Relaxed structures: Co3Ni2Si5

Films of Co3Ni2Si5 with (110) faces were cut to different thicknesses. Each has the bulk's composition, and bare surfaces. The in-plane lattice was held at the bulk's, and all atoms relaxed.

Co3Ni2Si5 (P4/mmm), relaxed in r2SCAN:
{"group": "P4/mmm", "cell": {"a": 2.785, "c": 13.6}, "sites": [["Co", "1a", 0, 0, 0], ["Co", "2g", 0, 0, 0.1966], ["Ni", "2g", 0, 0, 0.3988], ["Si", "1d", 0.5, 0.5, 0.5], ["Si", "2h", 0.5, 0.5, 0.098], ["Si", "2h", 0.5, 0.5, 0.2938]]}

Co3Ni2Si5 (P4/mmm), relaxed in PBEsol:
{"group": "P4/mmm", "cell": {"a": 2.786, "c": 13.671}, "sites": [["Co", "1a", 0, 0, 0], ["Co", "2g", 0, 0, 0.1966], ["Ni", "2g", 0, 0, 0.3987], ["Si", "1d", 0.5, 0.5, 0.5], ["Si", "2h", 0.5, 0.5, 0.0979], ["Si", "2h", 0.5, 0.5, 0.2938]]}

The (110) surface of Co3Ni2Si5 (P4/mmm), 3.9 Å film, relaxed in r2SCAN:
20
Lattice="13.606 0 0 0 3.9386 0 0 0 14.97" pbc="T T F"
Si 1.308 0 6.408
Si 3.933 0 6.449
Si 9.673 0 6.449
Si 12.298 0 6.408
Si 6.803 0 6.562
Co 0 1.969 6.594
Co 2.632 1.969 6.589
Ni 5.326 1.969 6.576
Ni 8.28 1.969 6.576
Co 10.974 1.969 6.589
Co 0 0 8.376
Co 2.632 0 8.381
Ni 5.326 0 8.394
Ni 8.28 0 8.394
Co 10.974 0 8.381
Si 6.803 1.969 8.408
Si 3.933 1.969 8.521
Si 9.673 1.969 8.521
Si 1.308 1.969 8.562
Si 12.298 1.969 8.562

The (110) surface of Co3Ni2Si5 (P4/mmm), 3.9 Å film, relaxed in PBEsol:
20
Lattice="13.6722 0 0 0 3.9395 0 0 0 14.97" pbc="T T F"
Si 1.317 0 6.418
Si 12.356 0 6.418
Si 3.956 0 6.452
Si 6.836 0 6.549
Si 9.716 0 6.452
Co 0 1.97 6.589
Co 2.648 1.97 6.587
Ni 5.357 1.97 6.585
Ni 8.316 1.97 6.585
Co 11.024 1.97 6.587
Co 0 0 8.381
Co 2.648 0 8.383
Ni 5.357 0 8.385
Ni 8.316 0 8.385
Co 11.024 0 8.383
Si 6.836 1.97 8.421
Si 3.956 1.97 8.518
Si 9.716 1.97 8.518
Si 1.317 1.97 8.552
Si 12.356 1.97 8.552

The (110) surface of Co3Ni2Si5 (P4/mmm), 5.9 Å film, relaxed in r2SCAN:
30
Lattice="13.606 0 0 0 3.9386 0 0 0 16.9401" pbc="T T F"
Si 1.341 0 6.399
Si 4.004 0 6.439
Si 6.803 0 6.437
Si 9.602 0 6.439
Si 12.265 0 6.399
Co 0 1.969 6.628
Co 2.664 1.969 6.638
Ni 5.391 1.969 6.584
Ni 8.215 1.969 6.584
Co 10.942 1.969 6.638
Co 0 0 8.47
Co 2.682 0 8.47
Ni 5.394 0 8.47
Ni 8.212 0 8.47
Co 10.924 0 8.47
Si 1.331 1.969 8.47
Si 4.016 1.969 8.47
Si 6.803 1.969 8.47
Si 9.59 1.969 8.47
Si 12.275 1.969 8.47
Co 0 1.969 10.313
Co 2.664 1.969 10.302
Co 10.942 1.969 10.302
Ni 5.391 1.969 10.356
Ni 8.215 1.969 10.356
Si 1.341 0 10.542
Si 4.004 0 10.501
Si 6.803 0 10.503
Si 9.602 0 10.501
Si 12.265 0 10.542

The (110) surface of Co3Ni2Si5 (P4/mmm), 5.9 Å film, relaxed in PBEsol:
30
Lattice="13.6722 0 0 0 3.9395 0 0 0 16.9401" pbc="T T F"
Si 1.344 0 6.405
Si 4.021 0 6.437
Si 6.836 0 6.436
Si 9.651 0 6.437
Si 12.328 0 6.405
Co 0 1.97 6.626
Co 2.675 1.97 6.632
Ni 5.414 1.97 6.594
Ni 8.259 1.97 6.594
Co 10.997 1.97 6.632
Co 0 0 8.47
Co 2.7 0 8.47
Ni 5.42 0 8.47
Ni 8.252 0 8.47
Co 10.972 0 8.47
Si 1.338 1.97 8.47
Si 4.025 1.97 8.47
Si 6.836 1.97 8.47
Si 9.647 1.97 8.47
Si 12.334 1.97 8.47
Co 0 1.97 10.314
Co 2.675 1.97 10.308
Ni 5.414 1.97 10.346
Ni 8.259 1.97 10.346
Co 10.997 1.97 10.308
Si 1.344 0 10.535
Si 4.021 0 10.503
Si 6.836 0 10.504
Si 9.651 0 10.503
Si 12.328 0 10.535

The (110) surface of Co3Ni2Si5 (P4/mmm), 7.9 Å film, relaxed in r2SCAN:
40
Lattice="13.606 0 0 0 3.9386 0 0 0 18.9101" pbc="T T F"
Si 1.347 0 6.439
Si 4.018 0 6.43
Si 6.803 0 6.402
Si 9.588 0 6.43
Si 12.259 0 6.439
Ni 5.402 1.969 6.536
Ni 8.204 1.969 6.536
Co 0 1.969 6.674
Co 2.683 1.969 6.664
Co 10.923 1.969 6.664
Si 4.063 1.969 8.449
Si 6.803 1.969 8.393
Si 9.543 1.969 8.449
Co 0 0 8.529
Co 2.726 0 8.521
Ni 5.449 0 8.513
Ni 8.157 0 8.513
Co 10.88 0 8.521
Si 1.359 1.969 8.479
Si 12.247 1.969 8.479
Si 1.359 0 10.431
Si 12.247 0 10.431
Co 0 1.969 10.381
Co 2.726 1.969 10.389
Ni 5.449 1.969 10.397
Ni 8.157 1.969 10.397
Co 10.88 1.969 10.389
Si 4.063 0 10.462
Si 6.803 0 10.517
Si 9.543 0 10.462
Co 0 0 12.236
Co 2.683 0 12.246
Co 10.923 0 12.246
Ni 5.402 0 12.374
Ni 8.204 0 12.374
Si 1.347 1.969 12.471
Si 4.018 1.969 12.48
Si 6.803 1.969 12.508
Si 9.588 1.969 12.48
Si 12.259 1.969 12.471

The (110) surface of Co3Ni2Si5 (P4/mmm), 7.9 Å film, relaxed in PBEsol:
40
Lattice="13.6722 0 0 0 3.9395 0 0 0 18.9101" pbc="T T F"
Si 1.351 0 6.443
Si 4.033 0 6.425
Si 6.836 0 6.389
Si 9.639 0 6.425
Si 12.321 0 6.443
Ni 5.425 1.97 6.554
Ni 8.247 1.97 6.554
Co 0 1.97 6.672
Co 2.692 1.97 6.66
Co 10.98 1.97 6.66
Si 6.836 1.97 8.405
Co 0 0 8.528
Co 2.744 0 8.517
Ni 5.476 0 8.495
Ni 8.196 0 8.495
Co 10.928 0 8.517
Si 1.365 1.97 8.48
Si 4.075 1.97 8.453
Si 9.597 1.97 8.453
Si 12.308 1.97 8.48
Si 1.365 0 10.43
Si 12.308 0 10.43
Co 0 1.97 10.382
Co 2.744 1.97 10.393
Ni 5.476 1.97 10.415
Ni 8.196 1.97 10.415
Co 10.928 1.97 10.393
Si 4.075 0 10.457
Si 6.836 0 10.505
Si 9.597 0 10.457
Co 0 0 12.238
Co 2.692 0 12.251
Co 10.98 0 12.251
Ni 5.425 0 12.356
Ni 8.247 0 12.356
Si 1.351 1.97 12.467
Si 4.033 1.97 12.485
Si 6.836 1.97 12.521
Si 9.639 1.97 12.485
Si 12.321 1.97 12.467
